Trigonal RuCoNi2Al4 from first principles

RuCoNi2Al4 was modelled from RuIrNi2Al4 (R-3m; itself made from RuCoAl2 by substitution) by replacing Ir by Co.

PBE: plane-wave DFT (VASP), gave the structure
SevenNet-0: machine-learned potential, relaxed for itself
r2SCAN: meta-GGA DFT (VASP), at the PBE geometry

Computing times, on virtual CPUs of a shared server
Method | k-points | One run
PBE (VASP) | 10×10×10 | 2.2 min on 12 CPUs
r2SCAN (VASP) | 10×10×10 | 10 min on 8 CPUs
SevenNet-0 | n/a | under 1 s on 1 CPU
One run is the wall time to compute the 8-atom cell from scratch, at fixed geometry with those k-points, plus any analysis of its bands, orbitals and charges, which differs between methods.

The density of states is a broadened average over interpolated bands, and can be 20% or more from the value at the Fermi level itself. The spins were started parallel, and another order may lie lower.

data_RuCoNi2Al4
_symmetry_space_group_name_H-M 'R-3m'
_symmetry_Int_Tables_number 166
_cell_length_a 4.121
_cell_length_b 4.121
_cell_length_c 20.256
_cell_angle_alpha 90
_cell_angle_beta 90
_cell_angle_gamma 120
loop_
_atom_site_label
_atom_site_fract_x
_atom_site_fract_y
_atom_site_fract_z
Al1 0 0 0.3731
Al2 0 0 0.1227
Ni1 0 0 0.2501
Ru1 0 0 0.5
Co1 0 0 0

Property | Method and value
Formation energy (eV/atom) | PBE gives −0.636, SevenNet-0 gives −0.681
Spin moment per atom (μB) | PBE gives 0.15, r2SCAN gives 0.20
Volume per atom (Å³) | PBE gives 12.41, SevenNet-0 gives 12.41
Bulk modulus (GPa) | SevenNet-0 gives 173
Density of states at E_F (states/eV per atom) | PBE gives 0.47, r2SCAN gives 0.23

It has no band gap in PBE.

At 0 K, SevenNet-0 finds no imaginary vibration in a supercell of 32 atoms.